Relaxed structures: CuGaSe2

In CuGaSe2, one Ga atom in 8 was replaced by Zn, Ge or In. All runs used one cell of 32 atoms, in which the atoms and the lattice relaxed.

Zn substituting for Ga in CuGaSe2 (I-42d), 1 in 8, relaxed in PBEsol (GPAW):
{"group": "I-4", "cell": {"a": 7.872, "c": 22.337}, "sites": [["Cu", "4e", 0, 0, 0.2512], ["Cu", "4f", 0, 0.5, 0.5015], ["Cu", "8g", 0.2478, 0.7514, 0.375], ["Ga", "2a", 0, 0, 0], ["Ga", "2b", 0, 0, 0.5], ["Ga", "2c", 0, 0.5, 0.25], ["Ga", "8g", 0.246, 0.752, 0.6261], ["Se", "8g", 0.004, 0.7435, 0.4383], ["Se", "8g", 0.0043, 0.7464, 0.9367], ["Se", "8g", 0.0047, 0.2448, 0.1875], ["Se", "8g", 0.0056, 0.2467, 0.6877], ["Zn", "2d", 0, 0.5, 0.75]]}

Ge substituting for Ga in CuGaSe2 (I-42d), 1 in 8, relaxed in PBEsol (GPAW):
{"group": "I-4", "cell": {"a": 7.929, "c": 22.316}, "sites": [["Cu", "4e", 0, 0, 0.2486], ["Cu", "4f", 0, 0.5, 0.5021], ["Cu", "8g", 0.2495, 0.2498, 0.6247], ["Ga", "2a", 0, 0, 0], ["Ga", "2b", 0, 0, 0.5], ["Ga", "2c", 0, 0.5, 0.25], ["Ga", "8g", 0.2451, 0.2515, 0.3761], ["Ge", "2d", 0, 0.5, 0.75], ["Se", "8g", 0.0027, 0.7471, 0.9367], ["Se", "8g", 0.0032, 0.2351, 0.6855], ["Se", "8g", 0.0042, 0.2471, 0.1871], ["Se", "8g", 0.007, 0.7432, 0.4392]]}

In substituting for Ga in CuGaSe2 (I-42d), 1 in 8, relaxed in PBEsol (GPAW):
{"group": "I-4", "cell": {"a": 7.94, "c": 22.339}, "sites": [["Cu", "4e", 0, 0, 0.2492], ["Cu", "4f", 0, 0.5, 0.5028], ["Cu", "8g", 0.2455, 0.2528, 0.1236], ["Ga", "2a", 0, 0, 0], ["Ga", "2b", 0, 0, 0.5], ["Ga", "2c", 0, 0.5, 0.25], ["Ga", "8g", 0.2468, 0.2523, 0.3762], ["In", "2d", 0, 0.5, 0.75], ["Se", "8g", 0.0037, 0.2463, 0.1875], ["Se", "8g", 0.0039, 0.748, 0.9368], ["Se", "8g", 0.0042, 0.7426, 0.4396], ["Se", "8g", 0.0046, 0.2337, 0.6834]]}
